Relaxed structures: Hg2Zn5Te7

In Hg2Zn5Te7, one Zn atom in 10 (site 1 of 3) was replaced by Al, Cd or Bi. All runs used one cell of 28 atoms, in which the atoms and the lattice relaxed.

Hg2Zn5Te7 (I-4m2), relaxed in r2SCAN+D3(BJ)-ATM:
{"group": "I-4m2", "cell": {"a": 4.379, "c": 43.811}, "sites": [["Hg", "4e", 0, 0, 0.29], ["Te", "2c", 0, 0.5, 0.25], ["Te", "4f", 0, 0.5, 0.1021], ["Te", "4f", 0, 0.5, 0.534], ["Te", "4f", 0, 0.5, 0.6699], ["Zn", "2a", 0, 0, 0], ["Zn", "4e", 0, 0, 0.1362], ["Zn", "4e", 0, 0, 0.432]]}

Al substituting for Zn (site 1 of 3) in Hg2Zn5Te7 (I-4m2), 1 in 10, relaxed in r2SCAN:
28
Lattice="4.4139 -4.3935 0 -4.4137 -4.3934 0 2.2069 -2.1968 -22.3132" pbc="T T T"
Te 0.006 -6.59 -20.836
Te 4.408 -6.59 -20.836
Zn 0 -4.393 -19.361
Zn 4.414 -4.394 -19.361
Te 2.207 -8.781 -17.828
Te 2.207 -4.399 -17.828
Zn 2.207 -6.59 -16.251
Al 2.207 -2.197 -16.285
Te -0.021 -6.59 -14.793
Te 4.435 -6.591 -14.793
Hg 0 -4.393 -12.844
Hg 4.414 -4.394 -12.843
Te 2.208 -8.77 -11.1
Te 2.206 -4.411 -11.1
Hg 2.207 -6.59 -9.283
Hg 2.207 -2.197 -9.327
Te -0.007 -6.59 -7.518
Te 0.007 -2.196 -7.518
Zn 0 -4.393 -6.043
Zn 4.414 -4.394 -6.042
Te -2.207 -4.393 -4.525
Te 2.207 -4.394 -4.525
Zn 2.207 -6.59 -3.042
Zn 2.207 -2.197 -3.043
Te 0.001 -6.591 -1.525
Te 0 -2.196 -1.525
Zn 0 -4.393 -0.049
Zn 4.414 -4.394 -0.043

Al substituting for Zn (site 1 of 3) in Hg2Zn5Te7 (I-4m2), 1 in 10, relaxed in PBEsol:
28
Lattice="4.3882 -4.364 0 -4.388 -4.3638 0 2.1941 -2.182 -22.0269" pbc="T T T"
Te 0.006 -6.545 -20.567
Te 4.382 -6.546 -20.567
Zn 0 -4.364 -19.102
Zn 4.388 -4.364 -19.103
Te 2.194 -8.716 -17.588
Te 2.195 -4.376 -17.588
Al 2.194 -2.182 -16.051
Zn 2.194 -6.546 -16.029
Te -0.005 -6.546 -14.561
Te 4.394 -6.546 -14.561
Hg 0 -4.364 -12.682
Hg 4.388 -4.364 -12.681
Te 2.195 -8.711 -10.967
Te 2.193 -4.381 -10.967
Hg 2.194 -6.546 -9.173
Hg 2.194 -2.182 -9.22
Te -0.011 -6.546 -7.445
Te 0.012 -2.181 -7.445
Zn 0 -4.364 -5.978
Zn 4.388 -4.364 -5.976
Te -2.193 -4.362 -4.484
Te 2.194 -4.365 -4.484
Zn 2.194 -6.546 -3.007
Zn 2.194 -2.182 -3.011
Te -0.001 -6.548 -1.513
Te 0.001 -2.18 -1.513
Zn 0 -4.364 -0.048
Zn 4.388 -4.364 -0.037

Al substituting for Zn (site 1 of 3) in Hg2Zn5Te7 (I-4m2), 1 in 10, relaxed in r2SCAN+D3(BJ)-ATM:
28
Lattice="4.3923 -4.3711 0 -4.3921 -4.3709 0 2.1961 -2.1855 -22.2133" pbc="T T T"
Te 0.006 -6.557 -20.744
Te 4.387 -6.557 -20.744
Zn 0 -4.371 -19.275
Zn 4.392 -4.371 -19.275
Te 2.196 -8.735 -17.75
Te 2.196 -4.378 -17.75
Zn 2.196 -6.557 -16.179
Al 2.196 -2.186 -16.213
Te -0.019 -6.557 -14.725
Te 4.412 -6.557 -14.725
Hg 0 -4.371 -12.791
Hg 4.392 -4.371 -12.789
Te 2.197 -8.721 -11.052
Te 2.195 -4.392 -11.052
Hg 2.196 -2.186 -9.29
Hg 2.196 -6.557 -9.234
Te -0.011 -6.557 -7.483
Te 0.011 -2.185 -7.483
Zn 0 -4.371 -6.013
Zn 4.392 -4.371 -6.012
Te -2.196 -4.37 -4.505
Te 2.196 -4.372 -4.505
Zn 2.196 -6.557 -3.027
Zn 2.196 -2.186 -3.029
Te 0 -6.558 -1.519
Te 0 -2.184 -1.519
Zn 0 -4.371 -0.05
Zn 4.392 -4.371 -0.041

Cd substituting for Zn (site 1 of 3) in Hg2Zn5Te7 (I-4m2), 1 in 10, relaxed in r2SCAN:
28
Lattice="4.4267 -4.4237 0 -4.4266 -4.4236 0 2.2134 -2.2118 -22.0873" pbc="T T T"
Te -0.016 -6.636 -20.649
Te 4.443 -6.635 -20.649
Zn 0 -4.424 -19.159
Zn 4.427 -4.424 -19.158
Te 2.214 -8.759 -17.677
Te 2.213 -4.512 -17.677
Zn 2.213 -6.635 -16.086
Cd 2.213 -2.212 -16.046
Te 0.114 -6.635 -14.475
Te 4.313 -6.636 -14.475
Hg 0 -4.424 -12.722
Hg 4.427 -4.424 -12.722
Te -2.213 -4.463 -10.978
Te 2.214 -4.384 -10.978
Hg 2.213 -6.635 -9.296
Hg 2.213 -2.212 -9.169
Te 0.03 -6.635 -7.479
Te -0.03 -2.213 -7.479
Zn 0 -4.424 -6.003
Zn 4.427 -4.424 -6.006
Te -2.215 -4.428 -4.515
Te 2.215 -4.419 -4.515
Zn 2.213 -6.635 -3.029
Zn 2.213 -2.212 -3.021
Te 0.002 -6.629 -1.538
Te -0.002 -2.218 -1.538
Zn 4.427 -4.424 -0.065
Zn 0 -4.424 -0.033

Cd substituting for Zn (site 1 of 3) in Hg2Zn5Te7 (I-4m2), 1 in 10, relaxed in PBEsol:
28
Lattice="4.3914 -4.3888 0 -4.3914 -4.3888 0 2.1957 -2.1944 -21.8764" pbc="T T T"
Te -0.016 -6.584 -20.449
Te 4.408 -6.583 -20.449
Zn 0 -4.389 -18.972
Zn 4.391 -4.389 -18.971
Te 2.196 -8.691 -17.502
Te 2.196 -4.475 -17.502
Zn 2.196 -6.583 -15.925
Cd 2.196 -2.194 -15.89
Te 0.109 -6.583 -14.331
Te 4.282 -6.583 -14.331
Hg 0 -4.389 -12.598
Hg 4.391 -4.389 -12.6
Te -2.196 -4.421 -10.874
Te 2.196 -4.357 -10.874
Hg 2.196 -6.583 -9.197
Hg 2.196 -2.194 -9.1
Te 0.024 -6.582 -7.415
Te -0.024 -2.195 -7.415
Zn 0 -4.389 -5.951
Zn 4.391 -4.389 -5.955
Te -2.197 -4.393 -4.475
Te 2.198 -4.385 -4.475
Zn 2.196 -6.583 -3.002
Zn 2.196 -2.194 -2.994
Te 0.002 -6.576 -1.524
Te -0.002 -2.202 -1.524
Zn 4.391 -4.389 -0.064
Zn 0 -4.389 -0.031

Cd substituting for Zn (site 1 of 3) in Hg2Zn5Te7 (I-4m2), 1 in 10, relaxed in r2SCAN+D3(BJ)-ATM:
28
Lattice="4.4053 -4.4021 0 -4.4052 -4.4021 0 2.2026 -2.201 -21.9874" pbc="T T T"
Te -0.017 -6.604 -20.557
Te 4.422 -6.603 -20.557
Zn 0 -4.402 -19.074
Zn 4.405 -4.402 -19.073
Te 2.203 -8.717 -17.599
Te 2.202 -4.49 -17.599
Zn 2.203 -6.603 -16.017
Cd 2.203 -2.201 -15.974
Te 0.114 -6.603 -14.411
Te 4.291 -6.603 -14.411
Hg 0 -4.402 -12.665
Hg 4.405 -4.402 -12.666
Te -2.203 -4.442 -10.928
Te 2.203 -4.362 -10.928
Hg 2.203 -6.603 -9.253
Hg 2.203 -2.201 -9.125
Te 0.031 -6.602 -7.442
Te -0.031 -2.202 -7.442
Zn 0 -4.402 -5.973
Zn 4.405 -4.402 -5.977
Te -2.204 -4.407 -4.492
Te 2.204 -4.397 -4.492
Zn 2.203 -6.603 -3.015
Zn 2.203 -2.201 -3.005
Te 0.002 -6.596 -1.531
Te -0.002 -2.208 -1.531
Zn 4.405 -4.402 -0.066
Zn 0 -4.402 -0.032

Bi substituting for Zn (site 1 of 3) in Hg2Zn5Te7 (I-4m2), 1 in 10, relaxed in r2SCAN:
28
Lattice="4.4665 -4.4409 0 -4.4661 -4.4406 0 2.2332 -2.2205 -22.45" pbc="T T T"
Te -0.032 -6.662 -21.101
Te 4.499 -6.661 -21.101
Zn 0 -4.441 -19.635
Zn 4.466 -4.441 -19.634
Te 2.233 -8.657 -18.156
Te 2.233 -4.666 -18.156
Zn 2.233 -6.661 -16.378
Bi 2.233 -2.22 -16.312
Te 0.253 -6.66 -14.614
Te 4.214 -6.662 -14.614
Hg 0 -4.441 -12.756
Hg 4.466 -4.441 -12.759
Te -2.234 -4.488 -11.037
Te 2.234 -4.394 -11.037
Hg 2.233 -6.661 -9.344
Hg 2.233 -2.22 -9.204
Te 0.034 -6.66 -7.521
Te -0.034 -2.222 -7.521
Zn 0 -4.441 -6.056
Zn 4.466 -4.441 -6.063
Te -2.237 -4.447 -4.57
Te 2.237 -4.435 -4.57
Zn 2.233 -6.661 -3.106
Zn 2.233 -2.22 -3.094
Te 0.002 -6.648 -1.611
Te -0.002 -2.234 -1.611
Zn 4.466 -4.441 -0.174
Zn 0 -4.441 -0.114

Bi substituting for Zn (site 1 of 3) in Hg2Zn5Te7 (I-4m2), 1 in 10, relaxed in PBEsol:
28
Lattice="4.4358 -4.4056 0 -4.4353 -4.4051 0 2.2179 -2.2028 -22.1896" pbc="T T T"
Te -0.031 -6.608 -20.851
Te 4.467 -6.608 -20.851
Zn 0 -4.405 -19.396
Zn 4.436 -4.406 -19.396
Te 2.218 -8.585 -17.936
Te 2.218 -4.631 -17.936
Zn 2.218 -6.608 -16.18
Bi 2.218 -2.203 -16.107
Te 0.264 -6.608 -14.42
Te 4.172 -6.608 -14.42
Hg 0 -4.405 -12.613
Hg 4.436 -4.406 -12.614
Te -2.217 -4.452 -10.92
Te 2.218 -4.359 -10.92
Hg 2.218 -6.608 -9.242
Hg 2.218 -2.203 -9.11
Te 0.034 -6.606 -7.452
Te -0.033 -2.204 -7.452
Zn 0 -4.405 -5.993
Zn 4.436 -4.406 -6.001
Te -2.221 -4.411 -4.528
Te 2.222 -4.399 -4.528
Zn 2.218 -6.608 -3.072
Zn 2.218 -2.203 -3.06
Te 0.003 -6.594 -1.595
Te -0.002 -2.217 -1.595
Zn 4.436 -4.406 -0.168
Zn 0 -4.405 -0.107

Bi substituting for Zn (site 1 of 3) in Hg2Zn5Te7 (I-4m2), 1 in 10, relaxed in r2SCAN+D3(BJ)-ATM:
28
Lattice="4.4429 -4.4178 0 -4.4426 -4.4175 0 2.2215 -2.2089 -22.3543" pbc="T T T"
Te -0.034 -6.627 -21.014
Te 4.477 -6.626 -21.014
Zn 0 -4.418 -19.554
Zn 4.443 -4.418 -19.553
Te 2.222 -8.61 -18.083
Te 2.221 -4.643 -18.083
Zn 2.222 -6.626 -16.311
Bi 2.221 -2.209 -16.243
Te 0.255 -6.626 -14.548
Te 4.188 -6.627 -14.548
Hg 0 -4.418 -12.703
Hg 4.443 -4.418 -12.706
Te -2.222 -4.472 -10.988
Te 2.222 -4.363 -10.988
Hg 2.222 -6.626 -9.315
Hg 2.221 -2.209 -9.15
Te 0.041 -6.624 -7.487
Te -0.041 -2.211 -7.487
Zn 0 -4.418 -6.027
Zn 4.443 -4.418 -6.035
Te -2.225 -4.425 -4.55
Te 2.226 -4.41 -4.55
Zn 2.222 -6.626 -3.093
Zn 2.221 -2.209 -3.078
Te 0.003 -6.612 -1.605
Te -0.003 -2.224 -1.605
Zn 4.443 -4.418 -0.177
Zn 0 -4.418 -0.111
